La2SnSe (R-3m)

The starting structure is a calculated one from the Alexandria database (agm001939491).

Method
Structure relaxed by PBEsol in our DFT code. Relaxed separately: the machine-learned potential PET-OMat-S.

Computing times, on virtual CPUs of a shared AMD EPYC server
Method | k-points | One run
PBEsol (our DFT code) | 10×10×10 | 41 s on 1 CPU
SCAN+rVV10 (VASP) | 10×10×10 | not given
r2SCAN (our DFT code) | 10×10×10 | 42 s on 1 CPU
HSE06 (our DFT code) | 8×8×8 | 72 s on 6 CPUs
PET-OMat-S | n/a | under 1 s on 1 CPU
One run is the wall time to compute the 4-atom cell from scratch, at fixed geometry with those k-points, plus any analysis of its bands, orbitals and charges, which differs between methods.

The plasma energy is the unscreened one, from the bands' slopes on the Fermi surface, which was sampled on a fine grid of its own, and not on the k-mesh. It is not the plasmon's energy, which is shifted by transitions between bands. Among metals that have been measured, Drude fits to optical data mostly come within 10% of such values for simple and noble metals. They are up to about 40% lower for transition metals and their compounds, and lower still for strongly correlated ones. The mean over directions is a root mean square. The product ρλ of resistivity and mean free path follows from the Fermi surface alone, which was sampled on a fine grid of its own, and not on the k-mesh. It assumes one mean free path λ for all electrons, and gives neither ρ nor λ by itself. The smaller it is, the less resistivity a thin film's or wire's surfaces add. As a guide to real films it is rough: among metals that have been measured, fits to resistivity against thickness match it for some, and are larger for most, at times tenfold. The mean over directions is a harmonic one, and can be far from the value in any one direction: here the values in the basal plane and along c differ by a factor of up to 2.2.

Structure
data_La2SnSe
_symmetry_space_group_name_H-M 'R-3m'
_symmetry_Int_Tables_number 166
_cell_length_a 4.427
_cell_length_b 4.427
_cell_length_c 21.736
_cell_angle_alpha 90
_cell_angle_beta 90
_cell_angle_gamma 120
loop_
_atom_site_label
_atom_site_fract_x
_atom_site_fract_y
_atom_site_fract_z
Se1 0 0 0.5
Sn1 0 0 0
La1 0 0 0.2463

Properties
Method | Formation energy (eV/atom) | Volume per atom (Å³) | Drude plasma energy (mean over directions), in eV | Resistivity times mean free path, ρλ (mean over directions), in 10⁻¹⁶ Ω m²
PBEsol | −1.355 | 30.75 | 1.94 | 43.9
PET-OMat-S | −1.353 | 32.22 | n/a | n/a

It has no band gap in PBEsol, and the states at the Fermi level are mainly La d and Sn p. It has none in HSE06 either.

Stability
At 0 K, PBEsol finds no imaginary vibration in a supercell of 256 atoms.